Crystal record: Nb4Ru (C2/m)

The starting structure is a calculated one from the Alexandria database (agm005544755).

Method
Our DFT code relaxed the cell in r2SCAN, with our DFT code's soft PAW datasets, plane waves to 500 eV, Gaussian smearing of 0.1 eV. That geometry also served for the hybrid HSE06 (our DFT code) and the hybrid HSE03+SOC (our DFT code). A copy was also relaxed with PBEsol (our DFT code).

Computing times, on virtual CPUs of a shared AMD EPYC server
Method | k-points | One run
r2SCAN (our DFT code) | 9×9×13 | 1.8 min on 1 CPU
r2SCAN (VASP) | 9×9×13 | not given
PBEsol (our DFT code) | 9×9×13 | 61 s on 1 CPU
r2SCAN+SOC (our DFT code) | 9×9×13 | 1.7 min on 4 CPUs
rMS-RPBEl (VASP) | 9×9×13 | not given
HSE06 (our DFT code) | 9×9×12 | 88 s on 8 CPUs
HSE03+SOC (our DFT code) | 9×9×12 | 3 min on 16 CPUs
One run is the wall time to compute the 5-atom cell from scratch, at fixed geometry with those k-points, plus any analysis of its bands, orbitals and charges, which differs between methods.

HSE06 tends to make a metal's bands too wide and its moments too large, so a GGA is often nearer to measurement. HSE03+SOC tends to make a metal's bands too wide and its moments too large, so a GGA is often nearer to measurement. HSE03 is the screened hybrid HSE with about the range that was first printed for it, which is shorter than HSE06's. The density of states is a broadened average over interpolated bands, and can be 20% or more from the value at the Fermi level itself.

Structure
data_Nb4Ru
_symmetry_space_group_name_H-M 'C2/m'
_symmetry_Int_Tables_number 12
_cell_length_a 13.109
_cell_length_b 4.497
_cell_length_c 2.913
_cell_angle_alpha 90
_cell_angle_beta 98.04
_cell_angle_gamma 90
loop_
_atom_site_label
_atom_site_fract_x
_atom_site_fract_y
_atom_site_fract_z
Nb1 0.8011 0 0.1927
Nb2 0.5963 0 0.3975
Ru1 0 0 0

Stability
At 0 K, PBEsol finds no imaginary vibration at the zone centre.

Properties
Property | Method and value
Formation energy (eV/atom) | r2SCAN gives −0.151, PBEsol gives −0.126
Volume per atom (Å³) | r2SCAN gives 17.01, PBEsol gives 16.59
Bulk modulus (GPa) | PBEsol gives 210
Density of states at E_F (states/eV per atom) | r2SCAN gives 0.71, HSE06 gives 0.59, PBEsol gives 0.76, HSE03+SOC gives 0.64
Shear modulus (GPa) | PBEsol gives 75
Debye temperature from elasticity (K) | PBEsol gives 370
Highest phonon at Γ (cm⁻¹) | PBEsol gives 241

It has no band gap in r2SCAN, and the states at the Fermi level are mainly Nb d. It has none in HSE06 or HSE03+SOC either.